Relaxed structures from a DFT study of Mo on Zr's site in ZrO2 (Pca21)

They can include metastable forms and reference structures, such as a clean host or a free molecule. Learned potentials proposed many of the starting structures, and made any amorphous part.

A periodic cell (MoO64Zr31, charge -4), relaxed in r2SCAN:
96
Lattice="10.5722 0 0 5.2861 -10.1442 0 5.2861 0 -10.1948" pbc="T T T"
Zr 13.186 -6.44 -10.007
Mo 11.041 -8.416 -9.705
O 14.611 -9.939 -8.978
O 19.843 -9.843 -8.974
O 9.334 -4.844 -8.957
O 11.949 -0.184 -8.973
O 17.267 -5.249 -8.928
O 11.988 -5.135 -8.865
O 14.636 -4.845 -8.892
O 6.672 -0.171 -8.94
O 16.506 -7.97 -8.352
O 5.993 -2.853 -8.361
O 11.297 -2.837 -8.371
O 8.627 -2.167 -8.37
O 13.935 -2.124 -8.367
O 8.529 -7.16 -8.263
O 13.886 -7.14 -8.128
Zr 18.337 -8.962 -7.716
Zr 10.453 -6.334 -7.694
Zr 7.773 -3.879 -7.677
Zr 10.395 -1.16 -7.706
Zr 5.133 -1.067 -7.745
Zr 13.04 -8.944 -7.627
O 11.08 -8.304 -7.629
Zr 15.719 -6.214 -7.648
Zr 13.092 -3.85 -7.648
O 14.503 -9.971 -6.413
O 9.174 -9.942 -6.411
O 6.527 -5.253 -6.366
O 11.854 -5.295 -6.358
O 9.174 -4.864 -6.394
O 14.48 -4.835 -6.353
O 6.583 -0.298 -6.358
O 11.84 -0.209 -6.448
O 7.264 -7.975 -5.836
O 15.208 -7.213 -5.786
O 7.264 -2.921 -5.798
O 12.526 -2.897 -5.807
O 4.602 -2.176 -5.838
O 9.9 -2.199 -5.846
O 9.902 -7.179 -5.671
O 12.638 -8.038 -5.599
Zr 16.042 -8.971 -5.18
Zr 10.783 -8.938 -5.181
Zr 8.114 -6.253 -5.113
Zr 13.421 -6.236 -5.09
Zr 5.471 -3.861 -5.095
Zr 10.745 -3.92 -5.114
Zr 8.128 -1.194 -5.118
Zr 13.413 -1.177 -5.15
O 9.372 -9.961 -3.893
O 14.649 -9.943 -3.884
O 11.974 -0.199 -3.928
O 12.007 -5.261 -3.814
O 6.744 -5.246 -3.804
O 9.368 -4.892 -3.83
O 14.664 -4.885 -3.817
O 6.72 -0.198 -3.834
O 5.972 -7.956 -3.399
O 8.614 -7.252 -3.267
O 5.985 -2.871 -3.268
O 11.268 -2.895 -3.263
O 3.345 -2.187 -3.3
O 8.643 -2.227 -3.311
O 11.23 -7.984 -3.207
O 13.91 -7.22 -3.224
Zr 7.707 -8.987 -2.614
Zr 13.054 -8.953 -2.584
Zr 5.124 -1.155 -2.586
Zr 5.157 -6.3 -2.535
Zr 10.351 -6.271 -2.517
Zr 7.792 -3.901 -2.515
Zr 13.041 -3.883 -2.546
Zr 10.411 -1.144 -2.535
O 14.312 -10.091 -1.424
O 1.356 -0.351 -1.416
O 9.162 -9.917 -1.326
O 11.796 -5.295 -1.272
O 3.861 -4.864 -1.287
O 9.162 -4.855 -1.28
O 6.462 -0.169 -1.301
O 6.469 -5.228 -1.239
O 7.135 -7.931 -0.982
O 4.563 -7.262 -0.786
O 12.507 -7.964 -0.691
O 9.793 -7.255 -0.65
O 1.954 -2.932 -0.693
O 7.214 -2.839 -0.737
O 4.558 -2.162 -0.745
O 9.881 -2.189 -0.705
Zr 2.752 -1.122 -0.064
Zr 10.71 -8.953 -0.048
Zr 13.44 -6.265 -0.015
Zr 5.44 -3.856 -0.008
Zr 10.717 -3.915 -0.012
Zr 8.11 -1.121 -0.039

A periodic cell (MoO128Zr63, charge +2), relaxed in r2SCAN:
192
Lattice="0 10.1442 10.1948 0 10.1442 -10.1948 -10.5722 10.1442 0" pbc="T T T"
O -1.066 10.395 -9.004
O -3.865 15.03 -8.902
O -6.505 15.395 -8.904
O -9.134 20.121 -8.939
O -1.944 13.037 -8.352
O -7.212 18.091 -8.366
Zr -0.128 8.943 -7.644
Zr -2.821 11.363 -7.608
Zr -5.46 14.029 -7.628
Zr -8.088 16.379 -7.644
O -1.424 10.32 -6.412
O -4.07 15.028 -6.357
O -6.714 15.399 -6.355
O -9.344 20.102 -6.379
O -0.725 12.999 -5.852
O -8.676 22.504 -5.901
O -0.701 7.957 -5.835
O -3.371 12.335 -5.816
O -6.006 13.02 -5.808
O -8.641 17.407 -5.83
O -3.349 17.404 -5.813
O -5.989 18.094 -5.813
Zr -2.485 8.961 -5.107
Zr -5.139 11.316 -5.084
Zr -7.77 14.025 -5.099
Zr -2.483 14.032 -5.094
Zr -10.408 16.41 -5.109
Zr -5.125 16.394 -5.086
Zr -7.76 19.095 -5.095
Zr -10.409 21.462 -5.103
O -1.211 5.268 -3.82
O -3.866 9.946 -3.813
O -6.514 10.334 -3.798
O -1.22 10.32 -3.835
O -9.158 15.02 -3.816
O -3.862 15.016 -3.808
O -6.507 15.387 -3.809
O -1.221 15.394 -3.817
O -9.144 20.093 -3.823
O -3.859 20.097 -3.812
O -6.498 20.462 -3.812
O -9.146 25.163 -3.82
O -1.933 7.936 -3.286
O -4.586 12.325 -3.263
O -7.239 13.021 -3.251
O -1.931 13.011 -3.281
O -9.856 17.392 -3.268
O -4.573 17.396 -3.263
O -7.214 18.082 -3.27
O -1.936 18.101 -3.256
O -9.853 22.475 -3.297
O -7.214 23.148 -3.286
Zr -0.134 3.918 -2.619
Zr -0.166 8.947 -2.557
Zr -2.796 6.243 -2.529
Zr -5.451 8.945 -2.548
Zr -8.079 11.336 -2.538
Zr -2.808 11.319 -2.547
Zr -5.447 14.025 -2.541
Zr -0.162 14.016 -2.549
Zr -8.082 16.397 -2.543
Zr -2.807 16.385 -2.546
Zr -5.441 19.098 -2.544
Zr -8.088 21.457 -2.545
O -1.415 5.106 -1.257
O -4.082 9.946 -1.26
O -6.762 10.289 -1.257
O -1.429 10.305 -1.271
O -9.36 14.951 -1.252
O -4.075 15.022 -1.258
O -6.712 15.389 -1.258
O -1.429 15.392 -1.264
O -9.357 20.077 -1.26
O -4.049 20.099 -1.264
O -6.706 20.464 -1.259
O -9.357 25.175 -1.269
O -0.725 7.895 -0.751
O -8.664 27.595 -0.765
O -3.336 7.231 -0.707
O -5.985 7.941 -0.713
O -3.364 12.332 -0.723
O -6.047 12.981 -0.737
O -0.713 13.01 -0.725
O -8.632 17.368 -0.71
O -3.35 17.407 -0.721
O -5.994 18.088 -0.723
O -0.72 18.092 -0.732
O -8.641 22.47 -0.73
O -3.313 22.485 -0.721
O -5.986 23.157 -0.719
O -0.619 2.631 -0.63
O -8.682 12.237 -0.602
Zr -5.132 6.247 0.004
Zr -7.738 8.919 0.036
Zr -2.479 8.946 0.004
Mo -10.389 11.307 0
Zr -5.12 11.316 0.008
Zr -7.755 14.033 0.021
Zr -2.482 14.024 0.008
Zr -10.403 16.378 0.007
Zr -5.125 16.395 0.006
Zr -7.761 19.089 0.007
Zr -2.48 19.088 -0.01
Zr -10.407 21.461 0.004
Zr -5.114 21.463 0.007
Zr -7.769 24.16 0.002
Zr -10.413 26.53 -0.011
Zr -2.551 3.897 0.054
O -1.215 5.242 1.284
O -3.846 9.951 1.288
O -6.481 10.318 1.295
O -1.206 10.315 1.282
O -9.152 15 1.296
O -3.854 15.035 1.291
O -6.507 15.38 1.279
O -1.214 15.415 1.285
O -9.132 20.093 1.298
O -3.796 20.133 1.291
O -6.477 20.461 1.288
O -9.148 25.171 1.276
O -9.918 12.278 1.672
O -4.573 7.256 1.832
O -1.924 7.949 1.832
O -4.576 12.334 1.821
O -7.236 13.018 1.835
O -1.929 13.026 1.833
O -9.863 17.395 1.819
O -4.561 17.418 1.817
O -7.21 18.084 1.83
O -1.919 18.151 1.825
O -9.862 22.471 1.833
O -4.575 22.496 1.819
O -7.224 23.163 1.836
O -9.844 27.556 1.806
Zr -8.059 11.309 2.542
Zr -2.797 16.414 2.547
Zr -0.168 3.888 2.556
Zr -2.801 6.269 2.565
Zr -5.425 8.953 2.563
Zr -0.152 8.955 2.561
Zr -2.796 11.325 2.55
Zr -5.438 14.028 2.561
Zr -0.16 14.027 2.55
Zr -8.092 16.396 2.556
Zr -5.438 19.098 2.563
Zr -8.089 21.466 2.563
O -1.417 5.242 3.822
O -4.063 9.959 3.837
O -6.711 10.33 3.833
O -1.421 10.335 3.838
O -9.365 15.027 3.831
O -4.064 15.035 3.835
O -6.713 15.396 3.833
O -1.427 15.402 3.831
O -4.077 20.108 3.839
O -6.717 20.465 3.842
O -9.351 25.172 3.828
O -9.359 20.096 3.864
O -0.716 7.948 4.381
O -3.349 12.337 4.379
O -5.999 13.015 4.374
O -0.7 13.03 4.399
O -8.641 17.404 4.372
O -3.353 17.412 4.366
O -5.995 18.095 4.384
O -8.641 22.468 4.392
Zr -2.481 8.965 5.098
Zr -5.121 11.326 5.107
Zr -7.77 14.024 5.09
Zr -2.483 14.032 5.099
Zr -10.412 16.394 5.096
Zr -5.122 16.398 5.109
Zr -7.771 19.094 5.112
Zr -10.411 21.473 5.116
O -1.219 10.323 6.394
O -3.848 15.022 6.392
O -6.501 15.39 6.38
O -9.14 20.082 6.449
O -4.558 12.333 6.929
O -9.864 17.399 6.914
O -4.564 17.39 6.941
O -7.206 18.078 6.917
O -1.9 13.022 6.954
O -9.849 22.479 6.95
Zr -0.188 8.927 7.641
Zr -2.803 11.33 7.641
Zr -5.452 14.025 7.647
Zr -8.09 16.386 7.635
O -4.084 15.02 8.944
O -6.724 15.395 8.933
O -1.392 10.367 8.963
O -9.49 20.203 9.016

A periodic cell (MoO128Zr63, atomic moments summing to 1.8 μB), relaxed in r2SCAN:
192
Lattice="0 10.1442 10.1948 0 10.1442 -10.1948 -10.5722 10.1442 0" pbc="T T T"
O -1.214 10.37 -8.936
O -3.859 15.028 -8.915
O -6.504 15.405 -8.915
O -9.172 20.101 -8.924
O -7.231 18.107 -8.366
O -1.945 13.047 -8.336
Zr -0.17 8.97 -7.661
Zr -2.805 11.33 -7.65
Zr -5.45 14.033 -7.648
Zr -8.096 16.401 -7.645
O -1.429 10.326 -6.373
O -4.071 15.03 -6.366
O -6.717 15.403 -6.365
O -9.358 20.103 -6.377
O -8.656 22.491 -5.864
O -0.709 7.953 -5.824
O -3.354 12.334 -5.816
O -5.996 13.025 -5.82
O -0.706 13.019 -5.834
O -8.639 17.404 -5.817
O -3.351 17.407 -5.821
O -5.994 18.097 -5.823
Zr -2.482 8.957 -5.1
Zr -5.126 11.327 -5.098
Zr -7.771 14.032 -5.097
Zr -2.48 14.031 -5.103
Zr -10.416 16.399 -5.091
Zr -5.123 16.398 -5.098
Zr -7.767 19.102 -5.103
Zr -10.412 21.469 -5.103
O -1.208 5.246 -3.804
O -3.859 9.955 -3.816
O -6.502 10.329 -3.818
O -1.216 10.327 -3.821
O -9.142 15.029 -3.81
O -3.856 15.029 -3.816
O -6.499 15.402 -3.816
O -1.215 15.402 -3.817
O -9.144 20.103 -3.824
O -3.856 20.105 -3.816
O -6.5 20.473 -3.821
O -9.144 25.174 -3.819
O -1.933 7.945 -3.275
O -4.579 12.334 -3.27
O -7.221 13.025 -3.272
O -1.932 13.022 -3.278
O -9.861 17.408 -3.27
O -4.575 17.408 -3.274
O -7.219 18.097 -3.275
O -1.933 18.105 -3.265
O -9.86 22.481 -3.283
O -7.222 23.165 -3.283
Zr -5.449 8.958 -2.551
Zr -0.163 8.958 -2.553
Zr -2.807 11.328 -2.553
Zr -0.162 14.032 -2.553
Zr -5.445 19.104 -2.553
Zr -8.09 21.472 -2.553
Zr -0.153 3.861 -2.525
Zr -2.798 6.244 -2.544
Zr -8.104 11.337 -2.543
Zr -5.45 14.033 -2.55
Zr -8.088 16.4 -2.55
Zr -2.804 16.404 -2.546
O -1.423 5.226 -1.255
O -4.073 9.957 -1.269
O -6.721 10.326 -1.269
O -1.43 10.328 -1.271
O -9.358 15.033 -1.263
O -4.075 15.031 -1.266
O -6.718 15.398 -1.267
O -1.429 15.401 -1.266
O -9.358 20.102 -1.272
O -4.06 20.099 -1.272
O -6.711 20.474 -1.271
O -9.359 25.176 -1.269
O -0.712 2.821 -0.694
O -3.349 7.256 -0.723
O -0.714 7.946 -0.728
O -5.996 7.952 -0.721
O -8.675 12.343 -0.746
O -3.359 12.337 -0.727
O -6.015 13.014 -0.728
O -0.713 13.024 -0.727
O -8.638 17.409 -0.723
O -3.353 17.412 -0.721
O -5.996 18.098 -0.726
O -0.712 18.097 -0.724
O -8.642 22.479 -0.729
O -3.362 22.473 -0.721
O -6.001 23.166 -0.727
O -8.642 27.561 -0.732
Zr -2.469 3.861 0.01
Zr -5.123 6.25 -0.004
Zr -7.765 8.958 -0.002
Zr -2.485 8.958 -0.003
Mo -10.366 11.31 0.032
Zr -5.128 11.328 -0.005
Zr -7.781 14.026 -0.001
Zr -2.484 14.033 -0.001
Zr -10.41 16.4 0.001
Zr -5.125 16.402 0
Zr -7.767 19.105 -0.002
Zr -2.469 19.121 -0.008
Zr -10.413 21.472 -0.003
Zr -5.125 21.469 -0.003
Zr -7.77 24.177 -0.003
Zr -10.411 26.547 -0.002
O -1.206 5.259 1.289
O -3.864 9.957 1.279
O -6.51 10.332 1.279
O -1.219 10.329 1.278
O -9.144 15.033 1.283
O -3.858 15.032 1.283
O -6.503 15.399 1.28
O -1.218 15.408 1.282
O -9.147 20.102 1.279
O -3.859 20.1 1.279
O -6.502 20.474 1.28
O -9.147 25.176 1.281
O -9.86 12.337 1.728
O -4.58 7.261 1.826
O -1.936 7.952 1.822
O -4.582 12.336 1.822
O -7.227 13.021 1.825
O -1.937 13.026 1.822
O -9.863 17.41 1.825
O -4.58 17.404 1.831
O -7.22 18.097 1.824
O -1.937 18.117 1.824
O -9.866 22.479 1.823
O -4.578 22.48 1.823
O -7.222 23.17 1.822
O -9.866 27.554 1.824
Zr -0.159 3.886 2.54
Zr -2.805 6.253 2.546
Zr -5.447 8.959 2.547
Zr -0.165 8.96 2.548
Zr -8.088 11.321 2.536
Zr -2.808 11.329 2.545
Zr -5.449 14.034 2.547
Zr -0.164 14.033 2.547
Zr -8.091 16.402 2.549
Zr -2.804 16.406 2.547
Zr -5.446 19.105 2.548
Zr -8.09 21.472 2.545
O -1.423 5.256 3.826
O -4.074 9.96 3.829
O -6.718 10.332 3.823
O -1.431 10.331 3.827
O -9.362 15.033 3.827
O -4.072 15.032 3.829
O -6.715 15.403 3.83
O -1.43 15.404 3.834
O -9.356 20.1 3.833
O -4.071 20.102 3.828
O -6.714 20.473 3.829
O -9.362 25.175 3.833
O -0.711 7.955 4.374
O -3.354 12.338 4.371
O -6 13.025 4.372
O -0.713 13.022 4.367
O -8.637 17.407 4.376
O -3.353 17.407 4.371
O -5.995 18.097 4.376
O -8.638 22.479 4.366
Zr -2.482 8.962 5.098
Zr -5.123 11.332 5.097
Zr -7.771 14.032 5.088
Zr -2.479 14.032 5.098
Zr -10.412 16.403 5.098
Zr -5.123 16.4 5.1
Zr -7.767 19.105 5.1
Zr -10.41 21.471 5.091
O -1.213 10.331 6.376
O -3.854 15.028 6.379
O -6.502 15.4 6.375
O -9.145 20.096 6.397
O -4.574 12.337 6.922
O -1.931 13.021 6.924
O -9.866 17.411 6.926
O -4.574 17.402 6.927
O -7.218 18.095 6.923
O -9.857 22.487 6.891
Zr -5.447 14.031 7.644
Zr -8.094 16.4 7.641
Zr -0.163 8.972 7.656
Zr -2.792 11.329 7.652
O -1.4 10.347 8.931
O -4.071 15.025 8.926
O -6.716 15.402 8.925
O -9.372 20.132 8.961

A periodic cell (MoO128Zr63, charge -2, atomic moments summing to 1.9 μB), relaxed in r2SCAN:
192
Lattice="0 10.1442 10.1948 0 10.1442 -10.1948 -10.5722 10.1442 0" pbc="T T T"
O -1.205 10.353 -8.957
O -3.869 15.028 -8.927
O -6.501 15.4 -8.923
O -9.182 19.939 -8.853
O -7.214 18.082 -8.376
O -1.974 13.081 -8.311
Zr -0.187 8.973 -7.67
Zr -2.771 11.32 -7.684
Zr -5.442 14.03 -7.663
Zr -8.101 16.411 -7.644
O -1.419 10.339 -6.374
O -4.076 15.032 -6.372
O -6.715 15.398 -6.371
O -9.356 20.09 -6.347
O -0.715 7.948 -5.798
O -3.336 12.327 -5.814
O -5.983 13.026 -5.837
O -8.633 17.397 -5.805
O -3.361 17.413 -5.836
O -6.002 18.098 -5.83
O -0.711 13.08 -5.724
O -8.615 22.474 -5.737
Zr -2.472 8.962 -5.106
Zr -5.112 11.331 -5.119
Zr -7.769 14.031 -5.102
Zr -2.493 14.029 -5.087
Zr -10.412 16.389 -5.078
Zr -5.128 16.408 -5.107
Zr -7.78 19.126 -5.125
Zr -10.396 21.49 -5.117
O -1.195 5.234 -3.793
O -3.857 9.958 -3.826
O -6.493 10.322 -3.846
O -1.22 10.342 -3.827
O -9.116 15.035 -3.808
O -3.863 15.042 -3.816
O -6.494 15.411 -3.822
O -1.216 15.405 -3.807
O -9.155 20.103 -3.815
O -3.872 20.089 -3.831
O -6.516 20.489 -3.833
O -9.146 25.185 -3.799
O -1.938 7.956 -3.268
O -4.573 12.338 -3.282
O -7.189 13.018 -3.311
O -9.869 17.414 -3.266
O -4.584 17.413 -3.276
O -7.232 18.112 -3.279
O -1.919 18.073 -3.328
O -1.957 13.046 -3.233
O -9.885 22.471 -3.239
O -7.237 23.193 -3.245
Zr -5.446 8.96 -2.564
Zr -0.162 8.971 -2.563
Zr -8.109 11.326 -2.586
Zr -2.805 11.33 -2.558
Zr -5.449 14.035 -2.556
Zr -8.095 16.409 -2.554
Zr -2.797 16.418 -2.555
Zr -5.465 19.113 -2.563
Zr -8.104 21.479 -2.56
Zr -0.132 3.807 -2.467
Zr -2.789 6.238 -2.547
Zr -0.168 14.038 -2.547
O -1.573 20.325 -1.394
O -1.427 5.253 -1.254
O -4.068 9.958 -1.28
O -1.43 10.334 -1.28
O -6.694 10.363 -1.298
O -4.068 15.031 -1.271
O -9.354 15.085 -1.265
O -6.709 15.413 -1.276
O -1.431 15.405 -1.264
O -9.37 20.108 -1.273
O -4.144 20.118 -1.271
O -6.744 20.48 -1.277
O -9.36 25.177 -1.26
O -8.628 12.466 -0.912
O -0.653 2.883 -0.656
O -3.351 7.266 -0.73
O -5.998 7.961 -0.742
O -0.713 7.96 -0.726
O -3.347 12.329 -0.721
O -5.975 13.047 -0.714
O -0.706 13.035 -0.713
O -8.644 17.424 -0.72
O -3.36 17.416 -0.742
O -6.007 18.098 -0.727
O -0.703 18.078 -0.72
O -8.637 22.48 -0.714
O -3.351 22.465 -0.722
O -5.993 23.18 -0.729
O -8.632 27.55 -0.705
Zr -2.432 3.842 0.004
Zr -5.124 6.255 -0.015
Zr -7.77 9.003 -0.022
Zr -2.487 8.964 -0.012
Zr -5.131 11.333 -0.014
Zr -7.763 14.042 0
Zr -2.485 14.035 -0.009
Zr -10.421 16.401 -0.004
Zr -5.119 16.408 -0.012
Zr -7.776 19.108 -0.01
Zr -2.474 19.132 -0.012
Zr -10.414 21.478 -0.011
Zr -5.137 21.481 -0.007
Zr -7.768 24.185 -0.009
Zr -10.41 26.555 0.015
Mo -10.043 11.414 0.265
O -6.499 10.319 1.246
O -1.233 5.291 1.288
O -3.862 9.964 1.268
O -1.22 10.334 1.261
O -9.164 15.009 1.295
O -3.863 15.032 1.275
O -6.505 15.438 1.281
O -1.226 15.396 1.283
O -9.151 20.104 1.267
O -3.865 20.099 1.27
O -6.504 20.471 1.27
O -9.14 25.154 1.288
O -4.575 7.265 1.81
O -1.94 7.961 1.815
O -4.589 12.335 1.831
O -1.941 13.026 1.818
O -7.225 13.068 1.828
O -9.861 17.406 1.823
O -4.575 17.408 1.821
O -7.227 18.109 1.835
O -1.938 18.093 1.832
O -9.871 22.473 1.825
O -4.576 22.47 1.825
O -7.212 23.163 1.806
O -9.894 27.495 1.868
O -9.983 12.3 2.145
Zr -2.815 6.253 2.529
Zr -5.463 8.967 2.532
Zr -0.167 8.961 2.527
Zr -8.149 11.34 2.5
Zr -2.81 11.331 2.536
Zr -5.46 14.041 2.544
Zr -0.163 14.033 2.545
Zr -8.096 16.402 2.549
Zr -2.804 16.398 2.55
Zr -5.44 19.107 2.539
Zr -8.088 21.475 2.53
Zr -0.197 3.938 2.598
O -1.444 5.282 3.847
O -4.067 9.958 3.812
O -6.695 10.325 3.803
O -1.426 10.325 3.797
O -4.069 15.03 3.828
O -6.714 15.414 3.829
O -1.43 15.399 3.839
O -9.346 20.095 3.803
O -4.056 20.101 3.814
O -6.704 20.48 3.81
O -9.366 25.163 3.84
O -9.359 15.051 3.855
O -0.703 7.958 4.347
O -0.718 13.011 4.347
O -8.626 22.478 4.341
O -3.348 12.33 4.374
O -5.989 13.042 4.38
O -8.634 17.412 4.381
O -3.351 17.408 4.372
O -5.986 18.101 4.37
Zr -2.475 8.96 5.084
Zr -5.134 11.326 5.074
Zr -7.767 14.038 5.11
Zr -2.464 14.021 5.113
Zr -10.417 16.429 5.127
Zr -5.119 16.401 5.093
Zr -7.76 19.11 5.08
Zr -10.41 21.461 5.06
O -1.214 10.338 6.333
O -9.152 20.093 6.35
O -3.849 15.032 6.37
O -6.495 15.412 6.378
O -9.854 22.486 6.831
O -4.601 12.339 6.907
O -1.933 13.019 6.941
O -9.867 17.419 6.942
O -4.571 17.405 6.919
O -7.22 18.103 6.914
Zr -2.813 11.309 7.637
Zr -5.441 14.036 7.638
Zr -0.169 9.016 7.683
Zr -8.099 16.421 7.658
O -4.068 15.03 8.915
O -6.712 15.41 8.924
O -9.325 20.123 8.917

A periodic cell (MoO128Zr63, charge -4), relaxed in r2SCAN:
192
Lattice="0 10.1442 10.1948 0 10.1442 -10.1948 -10.5722 10.1442 0" pbc="T T T"
O -1.245 10.349 -8.946
O -3.873 15.037 -8.932
O -6.5 15.422 -8.932
O -9.188 19.971 -8.855
O -7.21 18.105 -8.362
O -1.979 13.095 -8.296
Zr -0.196 9.013 -7.679
Zr -2.759 11.319 -7.701
Zr -5.436 14.046 -7.683
Zr -8.093 16.443 -7.644
O -1.414 10.345 -6.368
O -4.062 15.03 -6.38
O -6.707 15.402 -6.382
O -9.328 20.057 -6.333
O -5.97 13.027 -5.87
O -0.71 7.951 -5.8
O -3.318 12.329 -5.796
O -8.616 17.39 -5.794
O -3.35 17.405 -5.843
O -5.989 18.091 -5.822
O -0.693 13.114 -5.661
O -8.56 22.438 -5.627
Zr -2.461 8.97 -5.104
Zr -5.104 11.35 -5.121
Zr -7.764 14.032 -5.114
Zr -2.486 14.044 -5.088
Zr -10.404 16.395 -5.063
Zr -5.121 16.394 -5.107
Zr -7.764 19.121 -5.116
Zr -10.378 21.505 -5.139
O -6.487 10.308 -3.881
O -1.169 5.221 -3.794
O -3.848 9.967 -3.832
O -1.21 10.356 -3.836
O -9.083 15.036 -3.795
O -3.863 15.045 -3.812
O -6.486 15.393 -3.835
O -1.216 15.42 -3.816
O -9.151 20.107 -3.815
O -3.869 20.092 -3.835
O -6.511 20.494 -3.825
O -9.137 25.194 -3.793
O -7.16 12.984 -3.377
O -1.93 7.962 -3.272
O -4.577 12.337 -3.263
O -9.864 17.425 -3.268
O -4.589 17.416 -3.284
O -7.23 18.108 -3.263
O -1.939 18.076 -3.332
O -1.964 13.07 -3.213
O -9.897 22.471 -3.214
O -7.236 23.217 -3.209
Zr -8.124 11.302 -2.658
Zr -2.769 6.239 -2.551
Zr -5.445 8.971 -2.57
Zr -0.154 8.98 -2.573
Zr -2.806 11.343 -2.567
Zr -0.163 14.054 -2.554
Zr -5.467 19.109 -2.558
Zr -8.105 21.495 -2.571
Zr -5.495 14.039 -2.522
Zr -8.075 16.386 -2.512
Zr -2.809 16.422 -2.548
Zr -0.069 3.742 -2.41
O -1.582 20.322 -1.412
O -1.435 5.271 -1.26
O -4.053 9.959 -1.287
O -6.672 10.418 -1.343
O -1.425 10.354 -1.288
O -4.067 15.012 -1.263
O -6.684 15.427 -1.291
O -1.428 15.419 -1.271
O -9.364 20.123 -1.285
O -4.146 20.124 -1.275
O -6.742 20.495 -1.282
O -9.36 25.192 -1.255
O -8.778 12.595 -1.212
O -9.386 15.129 -1.239
O -5.998 7.991 -0.758
O -0.696 2.901 -0.656
O -3.345 7.278 -0.735
O -0.707 7.98 -0.732
O -3.353 12.34 -0.717
O -6.041 13.026 -0.661
O -0.706 13.05 -0.714
O -8.646 17.45 -0.715
O -3.375 17.413 -0.742
O -6.001 18.11 -0.715
O -0.72 18.084 -0.731
O -8.631 22.493 -0.714
O -3.357 22.473 -0.726
O -5.987 23.202 -0.72
O -8.653 27.598 -0.728
Zr -2.432 3.859 -0.004
Zr -5.132 6.292 -0.025
Zr -2.478 8.977 -0.026
Zr -7.805 9.134 -0.022
Zr -5.127 11.333 -0.023
Zr -2.481 14.051 -0.017
Zr -10.426 16.415 0.003
Zr -5.159 16.374 -0.018
Zr -7.769 19.118 -0.014
Zr -2.477 19.137 -0.019
Zr -10.409 21.49 -0.025
Zr -5.134 21.492 -0.015
Zr -7.766 24.206 -0.017
Zr -10.392 26.586 0.012
Zr -7.905 13.806 0.173
Mo -9.798 11.568 0.308
O -1.214 10.346 1.25
O -9.15 20.12 1.246
O -1.241 5.291 1.269
O -3.841 9.973 1.265
O -6.449 10.313 1.258
O -3.86 15.039 1.275
O -9.184 15.055 1.338
O -6.512 15.421 1.3
O -1.222 15.408 1.277
O -3.88 20.1 1.261
O -6.501 20.484 1.26
O -9.131 25.177 1.29
O -4.565 7.272 1.801
O -1.933 7.958 1.8
O -4.597 12.343 1.845
O -1.942 13.036 1.805
O -9.847 17.427 1.827
O -4.583 17.402 1.833
O -7.224 18.121 1.837
O -1.935 18.088 1.823
O -9.867 22.49 1.807
O -4.57 22.476 1.819
O -7.205 23.178 1.79
O -9.886 27.528 1.864
O -7.24 13.129 2.077
O -10.064 12.164 2.386
Zr -2.804 6.244 2.517
Zr -5.448 8.965 2.537
Zr -0.167 8.962 2.508
Zr -2.811 11.346 2.533
Zr -8.154 11.35 2.533
Zr -0.158 14.052 2.534
Zr -8.074 16.394 2.543
Zr -2.8 16.405 2.545
Zr -5.432 19.115 2.524
Zr -8.078 21.483 2.505
Zr -0.167 3.889 2.579
Zr -5.435 14.065 2.571
O -1.417 5.276 3.822
O -4.05 9.96 3.811
O -6.667 10.325 3.815
O -1.426 10.317 3.777
O -4.044 15.043 3.841
O -6.681 15.448 3.849
O -1.42 15.407 3.835
O -9.332 20.088 3.764
O -4.049 20.11 3.808
O -6.695 20.488 3.79
O -9.367 25.165 3.847
O -9.326 15.024 3.862
O -0.695 7.957 4.341
O -0.725 13.006 4.303
O -8.617 22.48 4.295
O -3.33 12.331 4.383
O -8.627 17.403 4.379
O -3.343 17.421 4.37
O -5.969 18.111 4.364
O -5.935 13.083 4.461
Zr -7.747 19.107 5.047
Zr -10.411 21.453 5.004
Zr -2.475 8.956 5.075
Zr -5.124 11.329 5.078
Zr -2.435 14.029 5.122
Zr -7.743 14.052 5.117
Zr -10.403 16.413 5.109
Zr -5.105 16.41 5.102
O -1.213 10.34 6.308
O -9.163 20.076 6.294
O -3.832 15.036 6.375
O -6.482 15.425 6.387
O -9.856 22.487 6.702
O -4.597 12.34 6.925
O -1.914 13.014 6.941
O -9.878 17.424 6.926
O -4.565 17.415 6.92
O -7.218 18.111 6.891
Zr -2.809 11.316 7.633
Zr -5.438 14.047 7.641
Zr -0.171 9.026 7.668
Zr -8.109 16.455 7.671
O -4.072 15.052 8.911
O -6.714 15.431 8.924
O -9.344 20.147 8.856
